Computed properties of La8O4SeS7 (Pm)

This crystal was built from La2OS2 (Pnma) by replacing 12.5% of the S by Se in an ordered pattern.

How was it computed?
Structure relaxed by PBEsol in the program VASP. Also run on that structure: the hybrid HSE06@PBE (GPAW). Relaxed separately: the machine-learned potential SevenNet-l3i5.

Computing times, on virtual CPUs of a shared server
Method | k-points | One run
PBEsol (VASP) | 1×5×3 | not given
HSE06@PBE (GPAW) | 1×3×2 | 11 min on 8 CPUs
SevenNet-l3i5 | n/a | under 1 s on 1 CPU
One run is the wall time to compute the 20-atom cell from scratch, at fixed geometry with those k-points, plus any analysis of its bands, orbitals and charges, which differs between methods.

The formation energy's elemental references include the S8 molecule.

Where are the atoms?
The crystal is monoclinic (Pm). Its primitive cell in fractional coordinates:
a, b, c = 15.427, 4.079, 7.077 Å; α, β, γ = 90°, 89.69°, 90°
O 0.0348 0.75 0.8591
O 0.4653 0.25 0.3657
O 0.5338 0.75 0.6398
O 0.9646 0.25 0.131
Se 0.1192 0.25 0.4986
S 0.169 0.25 0.0392
S 0.3334 0.75 0.5433
S 0.3842 0.75 0.0137
S 0.6129 0.25 0.9915
S 0.6683 0.25 0.4621
S 0.8308 0.75 0.9592
S 0.8863 0.75 0.4868
La 0.0346 0.75 0.2021
La 0.1837 0.75 0.7726
La 0.3192 0.25 0.2696
La 0.4632 0.25 0.713
La 0.5351 0.75 0.293
La 0.6783 0.75 0.7375
La 0.8199 0.25 0.235
La 0.9634 0.25 0.7872

What does the calculation predict?
Method | Band gap (eV) | Formation energy (eV/atom) | Volume per atom (Å³) | Bulk modulus (GPa)
PBEsol | 1.89 | −2.721 | 22.27 | n/a
HSE06@PBE | 3.03 | n/a | n/a | n/a
SevenNet-l3i5 | n/a | −2.682 | 23.38 | 56

In PBEsol the gap is direct; the valence edge is mainly S p and Se p; the conduction edge is mainly La d and La f.

What is known of its stability?
At 0 K, SevenNet-l3i5 finds no imaginary vibration in a supercell of 40 atoms. Its PBEsol energy of mixing from La2OS2 and La2OSe2 in the Pnma structure is −4 meV/atom.